Relaxed structures: BaAgBi

In BaAgBi, every Bi atom was replaced by As or Sb. Each began in the structure of BaAgBi, and the atoms and the lattice relaxed within its symmetry.

BaAgBi (P63/mmc), relaxed in LDA (ABINIT):
{"group": "P6_3/mmc", "cell": {"a": 4.867, "c": 9.033}, "sites": [["Ag", "2c", "1/3", "2/3", 0.25], ["Ba", "2a", 0, 0, 0], ["Bi", "2d", "1/3", "2/3", 0.75]]}

BaAgBi (P63/mmc), relaxed in optB88-vdW (CP2K):
{"group": "P6_3/mmc", "cell": {"a": 5.073, "c": 9.375}, "sites": [["Ag", "2c", "1/3", "2/3", 0.25], ["Ba", "2a", 0, 0, 0], ["Bi", "2d", "1/3", "2/3", 0.75]]}

BaAgAs (P63/mmc), relaxed in PBEsol (VASP):
{"group": "P6_3/mmc", "cell": {"a": 4.567, "c": 8.868}, "sites": [["Ag", "2c", "1/3", "2/3", 0.25], ["As", "2d", "1/3", "2/3", 0.75], ["Ba", "2a", 0, 0, 0]]}

BaAgAs (P63/mmc), relaxed in optB88-vdW (CP2K):
{"group": "P6_3/mmc", "cell": {"a": 4.701, "c": 9.028}, "sites": [["Ag", "2c", "1/3", "2/3", 0.25], ["As", "2d", "1/3", "2/3", 0.75], ["Ba", "2a", 0, 0, 0]]}

BaAgSb (P63/mmc), relaxed in LDA (ABINIT):
{"group": "P6_3/mmc", "cell": {"a": 4.744, "c": 9.05}, "sites": [["Ag", "2c", "1/3", "2/3", 0.25], ["Ba", "2a", 0, 0, 0], ["Sb", "2d", "1/3", "2/3", 0.75]]}

BaAgSb (P63/mmc), relaxed in optB88-vdW (CP2K):
{"group": "P6_3/mmc", "cell": {"a": 4.944, "c": 9.288}, "sites": [["Ag", "2c", "1/3", "2/3", 0.25], ["Ba", "2a", 0, 0, 0], ["Sb", "2d", "1/3", "2/3", 0.75]]}

BaAgSb (P63/mmc), held on the lattice of BaAgBi, relaxed in PBEsol (VASP):
{"group": "P6_3/mmc", "cell": {"a": 4.921, "c": 9.122}, "sites": [["Ag", "2c", "1/3", "2/3", 0.25], ["Ba", "2a", 0, 0, 0], ["Sb", "2d", "1/3", "2/3", 0.75]]}

BaAgSb (P63/mmc), held on the lattice of BaAgBi, relaxed in LDA (ABINIT):
{"group": "P6_3/mmc", "cell": {"a": 4.867, "c": 9.032}, "sites": [["Ag", "2c", "1/3", "2/3", 0.25], ["Ba", "2a", 0, 0, 0], ["Sb", "2d", "1/3", "2/3", 0.75]]}

BaAgSb (P63/mmc), held on the lattice of BaAgBi, relaxed in optB88-vdW (CP2K):
{"group": "P6_3/mmc", "cell": {"a": 5.073, "c": 9.375}, "sites": [["Ag", "2c", "1/3", "2/3", 0.25], ["Ba", "2a", 0, 0, 0], ["Sb", "2d", "1/3", "2/3", 0.75]]}
